Relaxed structures from a DFT study of S on O's site in BeO (P63mc)

They can include metastable forms and reference structures, such as a clean host or a free molecule. Learned potentials proposed many of the starting structures, and made any amorphous part.

A periodic cell (Be52O51S), relaxed in r2SCAN:
104
Lattice="6.7271 6.991 0 -2.6908 9.3213 0 4.0363 2.3303 8.741" pbc="T T T"
Be 2.703 10.875 0.005
Be 1.339 13.197 0.001
Be 4.034 13.215 0.005
O 0.009 6.211 1.649
O 2.691 6.226 1.65
O 1.337 8.537 1.648
S 6.729 8.546 1.635
O 4.026 3.861 1.652
O 1.377 3.953 1.654
O 5.324 6.157 1.653
O -1.302 8.484 1.654
O 3.962 8.541 1.651
O 0.08 10.852 1.655
O 2.718 10.876 1.653
O 5.361 10.957 1.653
O 4.022 13.228 1.653
Be 2.685 3.09 2.184
Be 4.005 5.395 2.185
Be 1.364 5.473 2.186
Be 0.02 7.735 2.191
Be 2.655 7.771 2.188
Be 1.4 10.09 2.184
Be 4.056 10.102 2.185
Be 2.692 12.428 2.181
Be 5.361 12.479 2.186
Be 4.027 14.774 2.183
Be 5.163 7.648 2.275
Be -1.13 9.97 2.28
Be 6.728 10.35 2.277
O 2.684 3.097 3.839
O 1.349 5.448 3.836
O 4.025 5.425 3.84
O 0.006 7.76 3.846
O 2.682 7.771 3.84
O 1.363 10.092 3.834
O 4.05 10.096 3.837
O 2.693 12.428 3.834
O 5.38 12.445 3.839
O 4.034 14.769 3.833
O 5.331 7.742 3.892
O 8.121 7.734 3.896
O 6.726 10.156 3.894
Be 6.727 8.545 4.344
Be 1.355 3.903 4.389
Be 4.032 3.874 4.362
Be 2.686 6.222 4.368
Be 5.377 6.198 4.387
Be 1.344 8.544 4.38
Be 4.018 8.551 4.398
Be 0.023 10.867 4.388
Be 2.702 10.868 4.361
Be 5.37 10.896 4.397
Be 4.037 13.217 4.361
Be 6.731 13.205 4.38
Be 5.386 15.514 4.402
O 4.037 3.882 6.014
O 2.684 6.229 6.006
O 5.391 6.213 6.017
O 1.339 8.548 6.028
O 4.028 8.548 6.034
O 6.73 8.548 6.008
O 9.425 8.535 6.018
O 2.694 10.862 6.001
O 5.372 10.885 6.033
O 8.07 10.889 6.018
O 4.049 13.21 6.002
O 6.733 13.205 6.028
O 5.381 15.521 6.041
Be 2.667 3.093 6.513
Be 4.034 5.467 6.509
Be 5.386 7.772 6.548
Be 6.723 10.101 6.548
Be 2.72 12.412 6.502
Be 2.684 7.776 6.562
Be 8.069 7.762 6.55
Be 1.349 10.1 6.56
Be 4.035 10.098 6.562
Be 5.387 12.434 6.562
Be 8.079 12.434 6.561
Be 4.034 14.752 6.564
Be 6.729 14.756 6.569
O 4.034 5.484 8.125
O 9.379 10.075 8.128
O 2.734 12.403 8.121
O 6.72 5.426 8.213
O 2.686 7.78 8.206
O 5.384 7.772 8.198
O 8.063 7.757 8.201
O 4.04 10.097 8.203
O 6.723 10.096 8.197
O 5.396 12.429 8.208
O 8.084 12.429 8.211
O 6.729 14.759 8.216
O 8.072 17.098 8.212
Be 4.038 3.883 8.445
Be 5.377 6.22 8.733
Be 4.039 8.547 8.735
Be 6.725 8.546 8.734
Be 9.403 8.544 8.733
Be 2.699 10.876 8.736
Be 5.383 10.873 8.735
Be 8.069 10.869 8.733
Be 4.043 13.192 8.738
Be 9.424 13.219 8.736

A periodic cell (Be52O51S, charge +2), relaxed in r2SCAN:
104
Lattice="6.7271 6.991 0 -2.6908 9.3213 0 4.0363 2.3303 8.741" pbc="T T T"
Be 0 6.189 0.021
Be 2.686 6.198 0.005
Be 2.691 10.868 0.012
Be 1.353 13.189 0.011
Be 4.032 13.196 0.007
Be 1.431 3.888 0.115
Be 5.297 10.887 0.117
S 6.727 8.779 1.426
O -1.324 8.539 1.636
O 3.945 8.566 1.637
O 0.09 10.888 1.643
O 4.04 3.893 1.682
O 1.404 3.989 1.732
O 0.003 6.229 1.671
O 2.702 6.238 1.674
O 5.339 6.207 1.654
O 1.327 8.551 1.651
O 2.71 10.895 1.661
O 5.332 10.992 1.728
O 4.021 13.25 1.657
Be 2.714 3.116 2.216
Be 4.015 5.421 2.184
Be 1.368 5.518 2.217
Be 5.125 7.694 2.187
Be 0.011 7.761 2.192
Be 2.64 7.791 2.185
Be -1.095 10.01 2.191
Be 1.402 10.1 2.183
Be 4.022 10.125 2.218
Be 2.704 12.439 2.184
Be 5.349 12.522 2.22
Be 4.033 14.789 2.174
Be 6.723 10.465 2.381
O -0.002 7.783 3.844
O 2.686 7.782 3.838
O 5.379 7.788 3.79
O 8.07 7.783 3.791
O 1.35 10.096 3.832
O 4.044 14.777 3.821
O 2.695 3.109 3.872
O 1.341 5.469 3.858
O 4.04 10.099 3.85
O 6.723 10.167 3.918
O 2.695 12.43 3.856
O 5.378 12.461 3.86
O 4.037 5.427 3.955
Be 4.046 3.821 4.312
Be 5.452 6.253 4.332
Be 1.349 3.925 4.409
Be 2.631 6.266 4.355
Be 1.339 8.553 4.386
Be 4.025 8.562 4.386
Be 6.728 8.576 4.369
Be 0.008 10.859 4.364
Be 2.693 10.852 4.364
Be 5.349 10.911 4.42
Be 4.05 13.228 4.368
Be 6.717 13.229 4.4
Be 5.386 15.535 4.376
Be 4.043 5.458 5.966
O 2.692 6.21 6.024
O 5.398 6.211 6.003
O 1.354 8.529 6.036
O 4.042 8.519 6.027
O 6.717 8.532 6.016
O 9.4 8.504 5.994
O 2.695 10.836 5.998
O 5.361 10.877 6.044
O 8.051 10.882 6.027
O 4.063 13.211 6.007
O 6.742 13.203 6.042
O 5.376 15.522 6.023
O 4.039 3.875 6.16
Be 9.284 10.009 6.488
Be 2.83 12.341 6.481
Be 8.052 7.735 6.558
Be 2.697 7.76 6.579
Be 5.377 7.755 6.572
Be 1.343 10.072 6.551
Be 4.041 10.065 6.566
Be 6.694 10.087 6.558
Be 5.41 12.425 6.568
Be 8.072 12.427 6.581
Be 4.046 14.748 6.567
Be 6.731 14.752 6.569
Be 4.04 3.725 7.901
O 9.356 10.019 8.109
O 2.759 12.351 8.105
O 6.713 5.415 8.226
O 2.707 7.712 8.229
O 5.362 7.703 8.226
O 8.053 7.736 8.211
O 4.039 10.054 8.206
O 6.708 10.068 8.2
O 5.401 12.413 8.208
O 8.093 12.412 8.227
O 6.727 14.748 8.221
O 8.07 17.073 8.203
O 4.038 5.112 8.724
Be 9.399 8.502 8.723
Be 2.704 10.831 8.722
Be 5.373 10.855 8.738
Be 8.036 10.855 8.721
Be 4.07 13.182 8.725

A periodic cell (Be52O51S, charge +4), relaxed in r2SCAN:
104
Lattice="6.7271 6.991 0 -2.6908 9.3213 0 4.0363 2.3303 8.741" pbc="T T T"
Be 0.015 6.199 0.017
Be 2.708 6.214 0.022
Be 2.683 10.896 0.016
Be 1.369 13.206 0.016
Be 4.041 13.214 0.008
Be 1.455 3.903 0.085
Be 5.418 6.125 0.083
Be 3.921 8.608 0.08
Be 5.274 10.949 0.082
S 6.518 8.674 0.988
O -1.34 8.547 1.628
O 0.009 10.882 1.649
O 1.329 3.876 1.731
O 4.011 3.889 1.713
O -0.001 6.217 1.669
O 2.692 6.219 1.694
O 5.353 6.243 1.73
O 1.314 8.551 1.651
O 3.93 8.561 1.705
O 2.691 10.893 1.666
O 5.325 10.969 1.704
O 4.015 13.258 1.661
Be 2.687 3.086 2.22
Be 3.99 5.406 2.216
Be 1.348 5.506 2.213
Be 0.008 7.75 2.197
Be 2.588 7.784 2.22
Be -1.095 9.951 2.236
Be 1.383 10.096 2.179
Be 3.999 10.134 2.249
Be 2.706 12.434 2.182
Be 5.339 12.531 2.216
Be 4.049 14.781 2.214
Be 4.967 7.624 2.387
Be 6.655 10.549 2.389
O 1.329 5.455 3.843
O -0.003 7.78 3.848
O 8.06 7.778 3.789
O 1.344 10.089 3.823
O 2.717 12.424 3.847
O 5.392 12.441 3.849
O 4.062 14.775 3.84
O 2.679 7.777 3.856
O 5.368 7.784 3.857
O 4.038 10.096 3.864
O 6.709 10.126 3.861
O 2.696 3.107 3.96
O 4.044 5.438 3.967
Be 4.102 3.849 4.231
Be 0.011 10.789 4.346
Be 1.287 3.948 4.38
Be 5.486 6.246 4.373
Be 2.607 6.27 4.365
Be 1.335 8.547 4.401
Be 4.007 8.572 4.437
Be 6.727 8.561 4.385
Be 2.692 10.842 4.355
Be 5.337 10.9 4.434
Be 4.079 13.224 4.358
Be 6.712 13.233 4.406
Be 5.396 15.525 4.404
Be 2.643 3.071 5.916
Be 4.043 5.503 5.902
O 2.687 6.219 6.023
O 5.413 6.207 6.02
O 1.358 8.546 6.044
O 6.74 8.54 6.028
O 9.428 8.527 6.008
O 2.72 10.816 5.981
O 5.394 10.872 6.05
O 8.071 10.884 6.024
O 4.113 13.22 5.984
O 6.762 13.211 6.046
O 5.397 15.55 6.042
O 4.04 3.884 6.093
O 4.054 8.516 6.05
Be 2.96 12.281 6.426
Be 2.698 7.775 6.582
Be 5.397 7.76 6.585
Be 8.078 7.768 6.581
Be 1.366 10.081 6.56
Be 4.072 10.052 6.573
Be 6.727 10.083 6.576
Be 5.448 12.429 6.571
Be 8.083 12.438 6.587
Be 4.077 14.758 6.567
Be 6.745 14.766 6.578
Be 4.195 3.802 7.638
O 2.818 12.366 8.015
O 6.741 5.435 8.231
O 2.706 7.746 8.228
O 5.396 7.718 8.244
O 8.112 7.798 8.247
O 4.059 10.063 8.21
O 6.761 10.087 8.225
O 5.417 12.424 8.218
O 8.095 12.421 8.245
O 6.736 14.77 8.235
O 8.083 17.106 8.218
O 4.06 5.207 8.566
O 9.635 10.205 8.567
Be 2.73 10.844 8.704
Be 5.377 10.867 8.739
Be 4.087 13.195 8.707

A periodic cell (Be52O51S, charge -2), relaxed in r2SCAN:
104
Lattice="6.7271 6.991 0 -2.6908 9.3213 0 4.0363 2.3303 8.741" pbc="T T T"
Be -1.335 8.538 0
Be 1.358 8.539 0.044
Be -0.001 10.864 0.009
Be 2.689 10.889 0.006
Be 1.324 13.216 0.052
O 5.444 6.044 1.535
O 2.556 6.162 1.534
O 3.933 8.712 1.534
O 1.337 3.915 1.645
O -0.02 6.207 1.642
O -1.293 8.475 1.647
O 1.299 8.568 1.639
O 2.686 10.911 1.643
O 5.365 10.963 1.642
O 1.317 13.134 1.637
O 4.035 13.193 1.641
S 6.646 8.487 1.675
O 0.044 10.851 1.653
Be 1.335 5.45 2.15
Be 2.7 3.111 2.169
Be 0.056 7.75 2.17
Be 1.388 10.067 2.167
Be 4.026 10.139 2.151
Be 2.646 12.461 2.165
Be 5.357 12.47 2.175
Be 4.04 14.745 2.153
Be 4.011 5.87 2.324
Be 3.032 7.567 2.315
Be -1.167 9.976 2.262
Be 6.711 10.297 2.262
Be 4.956 7.544 2.359
O 2.673 3.093 3.842
O 1.347 5.461 3.822
O -0.013 7.766 3.844
O 1.35 10.111 3.838
O 4.047 10.107 3.825
O 2.693 12.421 3.837
O 5.375 12.449 3.836
O 4.028 14.765 3.827
O 4.025 5.362 3.944
O 8.127 7.737 3.898
O 2.619 7.821 3.945
O 6.732 10.174 3.896
O 5.405 7.794 4.018
Be 2.701 10.866 4.345
Be 1.359 3.921 4.372
Be 4.029 3.854 4.363
Be 2.709 6.246 4.358
Be 5.355 6.218 4.378
Be 4.02 8.539 4.388
Be 1.315 8.563 4.379
Be 6.748 8.564 4.372
Be 0.017 10.873 4.376
Be 5.366 10.895 4.383
Be 4.024 13.22 4.353
Be 6.73 13.217 4.363
Be 5.37 15.515 4.385
O 4.033 3.858 6.029
O 2.68 6.232 6.02
O 5.387 6.203 6.035
O 9.421 8.536 6.011
O 1.31 8.559 6.037
O 4.019 8.563 6.048
O 6.748 8.566 6.036
O 2.695 10.865 5.996
O 5.369 10.89 6.023
O 8.071 10.901 6.006
O 4.039 13.208 6.004
O 6.719 13.215 6.015
O 5.364 15.523 6.029
Be 2.663 3.092 6.517
Be 4.028 5.453 6.509
Be 2.674 7.784 6.548
Be 5.376 7.772 6.528
Be 1.348 10.1 6.549
Be 2.708 12.41 6.515
Be 8.073 12.451 6.542
Be 8.067 7.762 6.557
Be 4.035 10.101 6.564
Be 6.724 10.111 6.552
Be 5.381 12.435 6.561
Be 4.024 14.755 6.569
Be 6.711 14.768 6.571
O 4.018 5.462 8.135
O 9.362 10.072 8.11
O 2.721 12.403 8.133
O 6.704 5.423 8.209
O 2.679 7.782 8.195
O 5.351 7.756 8.163
O 8.053 7.752 8.175
O 4.04 10.097 8.197
O 6.71 10.104 8.17
O 5.388 12.436 8.198
O 8.07 12.465 8.165
O 6.717 14.77 8.204
O 8.095 17.089 8.17
Be 4.011 3.866 8.495
Be 5.362 6.213 8.73
Be 4.032 8.547 8.73
Be 6.698 8.536 8.708
Be 9.41 8.518 8.719
Be 8.046 10.9 8.716
Be 9.41 13.221 8.728
Be 8.062 15.546 8.74

A periodic cell (Be52O51S, charge -1, atomic moments summing to 0.6 μB), relaxed in r2SCAN:
104
Lattice="6.7271 6.991 0 -2.6908 9.3213 0 4.0363 2.3303 8.741" pbc="T T T"
Be 1.36 8.539 0.023
Be 0.003 10.865 0.006
Be 2.691 10.889 0.005
Be 1.33 13.221 0.029
Be 4.028 13.22 -0.001
O 1.347 3.927 1.65
O 5.404 6.093 1.567
O -0.011 6.21 1.645
O 2.596 6.179 1.566
O 3.944 8.651 1.566
O 2.694 10.91 1.647
O 5.358 10.963 1.646
O 4.029 13.214 1.645
O 4.011 3.897 1.663
O -1.281 8.483 1.65
O 1.361 8.53 1.663
S 6.654 8.502 1.679
O 0.065 10.858 1.658
Be 2.692 3.113 2.18
Be 1.335 5.454 2.164
Be 4.001 5.592 2.227
Be 0.047 7.742 2.183
Be 2.814 7.68 2.227
Be 1.398 10.078 2.179
Be 4.037 10.128 2.165
Be 2.665 12.462 2.176
Be 5.356 12.476 2.181
Be 4.042 14.764 2.164
Be 4.968 7.54 2.321
Be -1.158 9.982 2.267
Be 6.71 10.309 2.264
O 2.676 3.097 3.84
O 1.344 5.453 3.829
O -0.005 7.764 3.845
O 1.356 10.101 3.837
O 4.042 10.103 3.83
O 2.689 12.43 3.836
O 5.373 12.449 3.838
O 4.028 14.77 3.829
O 4.018 5.397 3.9
O 8.121 7.739 3.894
O 2.647 7.792 3.9
O 6.723 10.163 3.892
O 5.358 7.763 3.961
Be 1.349 3.91 4.379
Be 4.026 3.869 4.367
Be 2.69 6.232 4.372
Be 5.363 6.208 4.39
Be 4.015 8.545 4.397
Be 1.328 8.552 4.383
Be 6.726 8.551 4.356
Be 0.016 10.871 4.381
Be 2.699 10.872 4.353
Be 5.365 10.896 4.387
Be 4.029 13.221 4.358
Be 6.726 13.213 4.371
Be 5.376 15.519 4.39
O 4.034 3.872 6.021
O 2.678 6.229 6.017
O 5.388 6.205 6.03
O 9.422 8.537 6.012
O 1.324 8.554 6.034
O 4.019 8.561 6.042
O 6.732 8.556 6.023
O 2.695 10.868 5.999
O 5.368 10.889 6.026
O 8.068 10.897 6.009
O 4.041 13.212 6.006
O 6.722 13.213 6.021
O 5.37 15.524 6.032
Be 2.664 3.095 6.511
Be 4.028 5.458 6.514
Be 5.375 7.771 6.537
Be 8.065 7.765 6.548
Be 6.721 10.107 6.544
Be 2.711 12.414 6.513
Be 2.677 7.78 6.557
Be 1.349 10.102 6.552
Be 4.035 10.103 6.565
Be 5.382 12.435 6.561
Be 8.07 12.445 6.552
Be 4.029 14.755 6.569
Be 6.716 14.766 6.569
O 4.023 5.47 8.134
O 9.37 10.078 8.11
O 2.726 12.409 8.131
O 6.715 5.429 8.219
O 2.679 7.784 8.2
O 5.36 7.761 8.176
O 8.056 7.76 8.181
O 4.046 10.1 8.204
O 6.715 10.1 8.175
O 5.391 12.43 8.207
O 8.072 12.456 8.185
O 6.717 14.772 8.212
O 8.088 17.097 8.185
Be 4.021 3.875 8.487
Be 5.365 6.215 8.732
Be 4.032 8.548 8.732
Be 6.703 8.54 8.705
Be 9.412 8.536 8.711
Be 2.705 10.876 8.738
Be 8.058 10.891 8.71
Be 9.415 13.223 8.731

A periodic cell (Be52O51S, charge +1, atomic moments summing to 0.8 μB), relaxed in r2SCAN:
104
Lattice="6.7271 6.991 0 -2.6908 9.3213 0 4.0363 2.3303 8.741" pbc="T T T"
Be 5.365 6.187 -0.001
Be 2.698 10.876 0.003
Be 1.344 13.195 0
Be 4.03 13.209 0.003
O 4.027 3.861 1.653
O 1.382 3.952 1.655
O 5.324 6.15 1.655
O 0.009 6.204 1.653
O 2.694 6.225 1.656
O -1.303 8.475 1.652
O 1.333 8.539 1.652
O 3.956 8.54 1.652
S 6.73 8.542 1.69
O 0.081 10.856 1.654
O 2.713 10.879 1.654
O 5.354 10.955 1.651
O 4.019 13.222 1.653
Be 2.699 3.097 2.191
Be 4.001 5.384 2.19
Be 1.369 5.478 2.19
Be 0.023 7.723 2.193
Be 2.641 7.77 2.192
Be 1.406 10.091 2.187
Be 4.04 10.107 2.19
Be 2.69 12.428 2.186
Be 5.355 12.483 2.189
Be 4.026 14.755 2.191
Be 5.109 7.614 2.259
Be -1.076 9.934 2.255
Be 6.726 10.41 2.255
O 1.346 5.442 3.84
O 0.003 7.76 3.845
O 2.683 7.767 3.842
O 1.357 10.091 3.838
O 4.044 10.096 3.837
O 2.688 12.428 3.849
O 5.38 12.438 3.84
O 4.034 14.763 3.837
O 2.69 3.099 3.85
O 4.026 5.424 3.852
O 5.348 7.749 3.862
O 8.099 7.747 3.857
O 6.726 10.13 3.858
Be 1.357 3.9 4.384
Be 4.036 3.877 4.364
Be 2.681 6.22 4.372
Be 5.382 6.193 4.384
Be 1.342 8.541 4.383
Be 6.724 8.543 4.382
Be 4.013 8.554 4.394
Be 0.022 10.869 4.383
Be 2.696 10.866 4.365
Be 5.362 10.891 4.392
Be 4.04 13.21 4.366
Be 6.728 13.205 4.384
Be 5.383 15.507 4.395
O 2.684 6.225 6.016
O 5.39 6.215 6.019
O 1.341 8.547 6.029
O 4.033 8.545 6.029
O 6.728 8.545 6.018
O 9.416 8.534 6.019
O 2.694 10.862 6.011
O 5.376 10.877 6.027
O 8.067 10.88 6.02
O 4.047 13.206 6.013
O 6.732 13.204 6.029
O 5.38 15.525 6.032
O 4.036 3.88 6.073
Be 2.64 3.076 6.503
Be 4.034 5.497 6.5
Be 2.746 12.394 6.495
Be 2.684 7.779 6.562
Be 5.382 7.774 6.556
Be 8.066 7.754 6.557
Be 1.346 10.092 6.559
Be 4.04 10.091 6.561
Be 6.717 10.099 6.555
Be 5.394 12.428 6.56
Be 8.071 12.434 6.561
Be 4.04 14.753 6.562
Be 6.729 14.755 6.565
Be 4.042 3.882 8.186
O 6.721 5.426 8.213
O 4.038 5.465 8.165
O 2.687 7.778 8.207
O 5.384 7.771 8.201
O 8.062 7.757 8.204
O 4.039 10.092 8.203
O 6.722 10.094 8.2
O 9.394 10.083 8.171
O 2.72 12.409 8.162
O 5.394 12.423 8.206
O 8.083 12.426 8.212
O 6.728 14.756 8.212
O 8.069 17.097 8.212
Be 5.399 6.233 8.739
Be 4.039 8.543 8.738
Be 6.725 8.546 8.739
Be 2.7 10.848 8.739
Be 5.38 10.87 8.738
Be 8.045 10.879 8.739
Be 4.065 13.201 8.74
Be 9.406 13.23 8.739

A periodic cell (Be52O51S, charge +3, atomic moments summing to 0.8 μB), relaxed in r2SCAN:
104
Lattice="6.7271 6.991 0 -2.6908 9.3213 0 4.0363 2.3303 8.741" pbc="T T T"
Be 0.001 6.202 0.012
Be 2.681 10.873 0.003
Be 1.361 13.191 0.003
Be 4.025 13.211 0
Be 1.474 3.94 0.101
Be 5.254 10.942 0.103
S 6.73 8.865 1.306
O -1.33 8.534 1.637
O 1.336 8.559 1.65
O 4.031 8.566 1.634
O 0.002 10.886 1.638
O 4.032 3.881 1.678
O 1.399 3.987 1.72
O 0.006 6.226 1.665
O 2.716 6.246 1.674
O 5.35 6.204 1.66
O 2.695 10.888 1.658
O 5.329 10.994 1.714
O 4.016 13.246 1.653
Be 2.706 3.123 2.224
Be 4.01 5.399 2.188
Be 1.371 5.531 2.218
Be 0.023 7.741 2.194
Be 2.639 7.791 2.189
Be 1.403 10.097 2.188
Be 4.021 10.139 2.224
Be 2.701 12.437 2.186
Be 5.345 12.534 2.219
Be 4.035 14.771 2.185
Be 5.054 7.592 2.282
Be -1.03 9.903 2.284
Be 6.713 10.507 2.387
O 0 7.784 3.839
O 2.695 7.787 3.828
O 5.383 7.783 3.8
O 8.062 7.779 3.8
O 1.341 10.101 3.823
O 4.041 10.101 3.845
O 4.044 14.773 3.826
O 2.689 3.11 3.869
O 1.34 5.467 3.85
O 6.72 10.161 3.901
O 2.694 12.428 3.855
O 5.384 12.454 3.852
O 4.038 5.429 3.951
Be 4.045 3.82 4.307
Be 1.347 3.927 4.409
Be 5.458 6.24 4.354
Be 2.628 6.268 4.355
Be 1.338 8.554 4.385
Be 4.018 8.574 4.399
Be 6.728 8.582 4.378
Be 0.01 10.866 4.373
Be 2.692 10.855 4.362
Be 5.347 10.912 4.427
Be 4.054 13.221 4.364
Be 6.718 13.228 4.4
Be 5.385 15.517 4.393
Be 4.039 5.468 5.956
O 2.688 6.215 6.021
O 5.398 6.212 6.01
O 1.351 8.531 6.027
O 4.043 8.525 6.026
O 6.72 8.536 6.014
O 9.401 8.507 5.992
O 2.693 10.838 5.993
O 5.364 10.879 6.046
O 8.048 10.886 6.024
O 4.065 13.213 6
O 6.739 13.208 6.038
O 5.374 15.525 6.024
O 4.038 3.877 6.148
Be 9.274 10.009 6.474
Be 1.344 10.07 6.547
Be 2.841 12.336 6.465
Be 8.054 7.738 6.558
Be 2.695 7.769 6.568
Be 5.379 7.765 6.567
Be 4.041 10.07 6.564
Be 6.694 10.092 6.558
Be 5.409 12.43 6.564
Be 8.066 12.434 6.571
Be 4.049 14.748 6.563
Be 6.73 14.756 6.565
Be 4.042 3.715 7.828
O 9.364 10.029 8.11
O 2.752 12.359 8.1
O 6.71 5.423 8.223
O 2.702 7.733 8.22
O 5.37 7.724 8.221
O 8.055 7.742 8.211
O 4.04 10.065 8.206
O 6.715 10.082 8.206
O 5.395 12.42 8.21
O 8.095 12.422 8.224
O 6.729 14.75 8.218
O 8.069 17.083 8.201
O 4.039 5.116 8.685
Be 6.732 8.544 8.74
Be 9.401 8.504 8.715
Be 2.702 10.834 8.711
Be 5.374 10.863 8.73
Be 8.046 10.862 8.7
Be 4.06 13.184 8.701

A periodic cell (Be52O51S, charge +3, atomic moments summing to 0.8 μB), relaxed in r2SCAN:
104
Lattice="6.7271 6.991 0 -2.6908 9.3213 0 4.0363 2.3303 8.741" pbc="T T T"
Be -1.35 8.388 0.087
Be 0.122 10.938 0.087
S 0.298 1.384 1.285
O 1.377 3.86 1.622
O 0.031 6.166 1.637
O 2.719 6.2 1.64
O 5.396 6.193 1.627
O 1.359 8.519 1.649
O 4.029 8.522 1.62
O 5.396 10.886 1.619
O -1.268 8.425 1.7
O 0.128 10.847 1.706
O 2.744 10.86 1.661
O 1.367 13.179 1.666
O 4.031 13.192 1.663
Be 2.734 3.083 2.206
Be 4.019 5.382 2.169
Be 1.388 5.463 2.173
Be 0.073 7.674 2.215
Be 2.663 7.753 2.177
Be 1.456 10.056 2.202
Be 4.072 10.082 2.174
Be 2.71 12.402 2.174
Be 5.377 12.454 2.171
Be 4.06 14.718 2.208
Be 5.068 7.579 2.268
Be 6.732 10.458 2.264
Be -0.985 9.868 2.376
O 1.362 5.414 3.806
O 4.051 5.427 3.828
O 0.032 7.727 3.849
O 2.715 7.755 3.817
O 5.408 7.751 3.784
O 1.378 10.061 3.836
O 4.06 10.074 3.818
O 6.744 10.076 3.781
O 5.403 12.407 3.818
O 4.061 14.746 3.833
O 2.705 3.088 3.851
O 8.134 7.718 3.889
O 2.691 12.416 3.949
Be 3.999 3.904 4.292
Be 2.684 6.22 4.346
Be 2.711 10.78 4.338
Be 4.114 13.221 4.333
Be 1.358 3.882 4.357
Be 5.422 6.192 4.36
Be 1.363 8.511 4.386
Be 4.041 8.54 4.379
Be 6.764 8.52 4.358
Be 0.05 10.84 4.393
Be 5.373 10.861 4.375
Be 6.749 13.177 4.381
Be 5.418 15.481 4.416
Be 2.727 12.397 5.927
O 2.674 6.229 5.976
O 5.412 6.229 5.981
O 1.348 8.535 6.024
O 4.044 8.541 6.011
O 6.739 8.54 5.989
O 2.692 10.851 6.009
O 5.374 10.868 6.006
O 8.041 10.87 5.973
O 4.049 13.198 6.005
O 6.723 13.187 6.022
O 5.383 15.502 6.035
O 6.733 17.827 6.007
O 4.038 3.874 6.126
Be 4.041 5.597 6.449
Be 8.064 7.728 6.544
Be 2.684 7.782 6.548
Be 5.4 7.787 6.537
Be 9.275 10.006 6.456
Be 6.703 10.088 6.54
Be 8.061 12.427 6.534
Be 1.347 10.072 6.558
Be 4.046 10.092 6.555
Be 5.388 12.411 6.559
Be 4.046 14.746 6.557
Be 6.734 14.739 6.562
Be 3.908 3.958 7.807
O 4.018 5.512 8.082
O 9.345 10.074 8.088
O 6.716 5.412 8.213
O 8.068 7.747 8.195
O 2.686 7.778 8.199
O 5.39 7.771 8.183
O 4.016 10.116 8.204
O 6.708 10.091 8.186
O 5.353 12.42 8.216
O 8.072 12.418 8.187
O 6.727 14.744 8.215
O 8.076 17.096 8.215
Be 5.389 6.232 8.684
Be 4.043 8.527 8.721
Be 6.73 8.54 8.716
Be 9.398 8.523 8.688
Be 5.378 10.86 8.737
Be 8.042 10.871 8.695
O 2.428 12.572 8.66
Be 6.744 13.198 8.734
Be 9.401 13.221 8.695
Be 5.394 15.529 8.728
Be 8.063 15.514 8.734

A periodic cell (Be52O51S, charge +1, atomic moments summing to 0.8 μB), relaxed in r2SCAN:
104
Lattice="6.7271 6.991 0 -2.6908 9.3213 0 4.0363 2.3303 8.741" pbc="T T T"
S 6.758 8.521 1.581
O 1.33 3.881 1.654
O 4.027 3.883 1.653
O 0.006 6.203 1.651
O 2.687 6.21 1.654
O 5.367 6.231 1.656
O -1.302 8.489 1.652
O 1.341 8.534 1.651
O 3.969 8.545 1.655
O 0.067 10.856 1.655
O 2.706 10.881 1.653
O 5.346 10.943 1.651
O 4.019 13.231 1.652
Be 2.7 3.085 2.19
Be 4.004 5.405 2.191
Be 1.352 5.471 2.192
Be 0.024 7.731 2.193
Be 2.639 7.766 2.195
Be 1.398 10.087 2.187
Be 4.026 10.113 2.196
Be 2.689 12.432 2.183
Be 5.35 12.489 2.189
Be 4.044 14.766 2.194
Be 5.08 7.659 2.343
Be -1.095 9.942 2.3
Be 6.667 10.439 2.328
O 2.686 3.097 3.835
O 1.348 5.435 3.829
O 4.033 5.43 3.834
O 0.008 7.756 3.844
O 2.683 7.766 3.84
O 1.36 10.092 3.834
O 4.043 10.097 3.841
O 2.692 12.429 3.833
O 5.379 12.439 3.836
O 4.037 14.771 3.834
O 8.116 7.738 3.892
O 5.339 7.751 3.896
O 6.721 10.135 3.879
Be 1.365 3.896 4.393
Be 4.037 3.875 4.361
Be 2.685 6.218 4.371
Be 5.384 6.192 4.397
Be 1.343 8.544 4.384
Be 6.735 8.535 4.383
Be 4.007 8.558 4.413
Be 0.028 10.867 4.394
Be 2.694 10.871 4.365
Be 5.354 10.895 4.408
Be 4.037 13.215 4.364
Be 6.729 13.203 4.382
Be 5.392 15.509 4.408
O 4.039 3.884 6.015
O 2.685 6.228 6.004
O 5.393 6.216 6.017
O 1.341 8.548 6.027
O 4.032 8.545 6.036
O 6.732 8.546 6.021
O 9.425 8.537 6.021
O 2.698 10.862 6.002
O 5.377 10.879 6.031
O 8.069 10.881 6.016
O 4.053 13.209 6
O 6.735 13.202 6.024
O 5.385 15.524 6.039
Be 2.67 3.093 6.503
Be 4.034 5.473 6.497
Be 2.73 12.408 6.492
Be 2.682 7.777 6.56
Be 5.386 7.771 6.556
Be 8.075 7.76 6.557
Be 1.353 10.099 6.555
Be 4.038 10.095 6.562
Be 6.725 10.099 6.557
Be 5.392 12.432 6.558
Be 8.077 12.433 6.555
Be 4.041 14.751 6.557
Be 6.731 14.754 6.566
O 4.035 5.486 8.122
O 9.391 10.085 8.138
O 2.742 12.405 8.116
O 6.721 5.428 8.209
O 2.685 7.78 8.207
O 5.386 7.767 8.208
O 8.072 7.761 8.21
O 4.045 10.092 8.203
O 6.727 10.092 8.205
O 5.4 12.425 8.204
O 8.082 12.428 8.209
O 6.73 14.76 8.213
O 8.074 17.103 8.21
Be 4.058 3.895 8.361
Be 5.38 6.217 8.709
Be 4.037 8.546 8.731
Be 6.728 8.542 8.732
Be 9.411 8.547 8.714
Be 2.709 10.867 8.721
Be 5.385 10.872 8.733
Be 8.062 10.875 8.723
Be 4.058 13.193 8.723
Be 6.736 13.208 8.74
Be 9.413 13.224 8.718
Be 5.379 15.528 8.736
Be 8.067 15.548 8.738
